Relaxed structures: WMoN2

Biaxial strain was applied to WMoN2 in the (001) plane. Positive strain is tensile. Indices refer to the conventional cell of the ordered crystal (Imm2). On the hexagonal axes of the simpler crystal in which Mo and W aren't told apart, (001) is of the type {10-10}. The atoms and the rest of the lattice relaxed, so that the only stress is the imposed one.

WMoN2 (Imm2), +1.2% biaxial strain in the (001) plane, relaxed in PBE (Quantum ESPRESSO):
{"group": "Imm2", "cell": {"a": 2.905, "b": 5.819, "c": 4.934}, "sites": [["Mo", "2b", 0, 0.5, 0.0003], ["N", "4d", 0, 0.2556, 0.3337], ["W", "2a", 0, 0, 0.999]]}

WMoN2 (Imm2), +2.4% biaxial strain in the (001) plane, relaxed in PBE (Quantum ESPRESSO):
{"group": "Imm2", "cell": {"a": 2.94, "b": 5.888, "c": 4.897}, "sites": [["Mo", "2b", 0, 0.5, 0.9997], ["N", "4d", 0, 0.2564, 0.334], ["W", "2a", 0, 0, 0.999]]}

WMoN2 (Imm2), +3.6% biaxial strain in the (001) plane, relaxed in PBE (Quantum ESPRESSO):
{"group": "Imm2", "cell": {"a": 2.974, "b": 5.957, "c": 4.862}, "sites": [["Mo", "2b", 0, 0.5, 0.9993], ["N", "4d", 0, 0.2572, 0.3341], ["W", "2a", 0, 0, 0.9991]]}

WMoN2 (Imm2), +3.6% biaxial strain in the (001) plane, other dimensions held, relaxed in PBE (Quantum ESPRESSO):
{"group": "Imm2", "cell": {"a": 2.974, "b": 5.957, "c": 4.972}, "sites": [["Mo", "2b", 0, 0.5, 0.0007], ["N", "4d", 0, 0.258, 0.3337], ["W", "2a", 0, 0, 0.9986]]}
